Relaxed structures: Sr2ZrNbO6

In Sr2ZrNbO6, every Zr atom was replaced by Ti, Sn or Hf. Each began in the structure of Sr2ZrNbO6, and the atoms and the lattice relaxed within its symmetry.

Sr2SnNbO6 (P4/mmm), unstable to distortion according to a learned potential, relaxed in PBEsol (VASP):
{"group": "P4/mmm", "cell": {"a": 4.051, "c": 8.167}, "sites": [["Nb", "1b", 0, 0, 0.5], ["O", "2e", 0, 0.5, 0.5], ["O", "2f", 0, 0.5, 0], ["O", "2g", 0, 0, 0.2552], ["Sn", "1a", 0, 0, 0], ["Sr", "2h", 0.5, 0.5, 0.249]]}

Sr2TiNbO6 (P4/mmm), held on the lattice of Sr2ZrNbO6, relaxed in PBEsol (VASP):
{"group": "P4/mmm", "cell": {"a": 4.076, "c": 8.156}, "sites": [["Nb", "1b", 0, 0, 0.5], ["O", "2e", 0, 0.5, 0.5], ["O", "2f", 0, 0.5, 0], ["O", "2g", 0, 0, 0.2501], ["Sr", "2h", 0.5, 0.5, 0.2323], ["Ti", "1a", 0, 0, 0]]}
